Relaxed structures: AuAg

In AuAg, every Au atom was replaced by Pd or Pt. Each began in the structure of AuAg, and the atoms and the lattice relaxed within its symmetry.

PdAg (Pm), relaxed in PBEsol (VASP):
{"group": "Pm", "cell": {"a": 4.842, "b": 2.794, "c": 6.865, "beta": 90.04}, "sites": [["Ag", "1a", 0.3344, 0, 0.6705], ["Ag", "1b", 0.1667, 0.5, 0.3305], ["Ag", "1b", 0.8316, 0.5, 0.6659], ["Pd", "1a", 0.6664, 0, 0.3302], ["Pd", "1a", 0.9986, 0, 0.9992], ["Pd", "1b", 0.5024, 0.5, 0.0036]]}

PtAg (Pm), relaxed in PBEsol (VASP):
{"group": "Pm", "cell": {"a": 4.844, "b": 2.775, "c": 6.973, "beta": 90.01}, "sites": [["Ag", "1a", 0.3359, 0, 0.3301], ["Ag", "1b", 0.1666, 0.5, 0.6644], ["Ag", "1b", 0.8314, 0.5, 0.337], ["Pt", "1a", 0.6665, 0, 0.6714], ["Pt", "1a", 0.9992, 0, 0.0022], ["Pt", "1b", 0.5004, 0.5, 0.995]]}

PtAg (Pm), held on the lattice of AuAg, relaxed in PBEsol (VASP):
{"group": "Pm", "cell": {"a": 4.992, "b": 2.851, "c": 7.071, "beta": 90.46}, "sites": [["Ag", "1a", 0.3372, 0, 0.3278], ["Ag", "1b", 0.1661, 0.5, 0.6657], ["Ag", "1b", 0.8303, 0.5, 0.3376], ["Pt", "1a", 0.666, 0, 0.674], ["Pt", "1a", 0.9987, 0, 0.0021], ["Pt", "1b", 0.5017, 0.5, 0.9928]]}
